Co5Ni3Mn2 (Amm2)

Co5Ni3Mn2 was built from Co5Ni3Cu2 (Amm2; itself made from Co by substitution) by replacing Cu by Mn.

How was it computed?
We optimised the atoms and lattice with plane-wave PBEsol in our DFT code, keeping the symmetry. We then ran r2SCAN (VASP) on the result. For comparison we relaxed it with the machine-learned potential SevenNet-l3i5.

Computing times, on virtual CPUs of a shared AMD EPYC server
Method | k-points | One run
PBEsol (our DFT code) | 12×8×12 | 5.9 min on 2 CPUs
r2SCAN (VASP) | 12×8×12 | not given
SevenNet-l3i5 | n/a | under 1 s on 1 CPU
One run is the wall time to compute the 10-atom cell from scratch, at fixed geometry with those k-points, plus any analysis of its bands, orbitals and charges, which differs between methods.

The formation energy's elemental references include antiferromagnetic fcc Mn. Bulk Co5Ni3Mn2 was computed with parallel spins. At its relaxed geometry under PBEsol, one antiparallel start ends within 15 meV per magnetic atom, so the true order is left open.

Where are the atoms?
data_Co5Ni3Mn2
_symmetry_space_group_name_H-M 'Amm2'
_symmetry_Int_Tables_number 38
_cell_length_a 3.943
_cell_length_b 2.431
_cell_length_c 21.345
_cell_angle_alpha 90
_cell_angle_beta 90
_cell_angle_gamma 90
loop_
_atom_site_label
_atom_site_fract_x
_atom_site_fract_y
_atom_site_fract_z
Co1 0 0 0.9324
Co2 0.5 0 0.4663
Co3 0 0 0.7319
Co4 0.5 0 0.2666
Co5 0 0 0.134
Ni1 0 0 0.3327
Ni2 0 0 0.5331
Ni3 0.5 0 0.0672
Mn1 0.5 0 0.8676
Mn2 0.5 0 0.668

What does the calculation predict?
Method | Formation energy (eV/atom) | Spin moment per atom (μB) | Volume per atom (Å³) | Bulk modulus (GPa)
PBEsol | 0.042 | 0.73 | 10.23 | n/a
SevenNet-l3i5 | 0.013 | n/a | 10.70 | 206
r2SCAN | n/a | 1.68 | n/a | n/a

It has no band gap in PBEsol, and the states at the Fermi level are mainly Co d, Mn d and Ni d.

What is known of its stability?
At 0 K, SevenNet-l3i5 finds no imaginary vibration in a supercell of 80 atoms. In PBEsol it is unstable against its elements.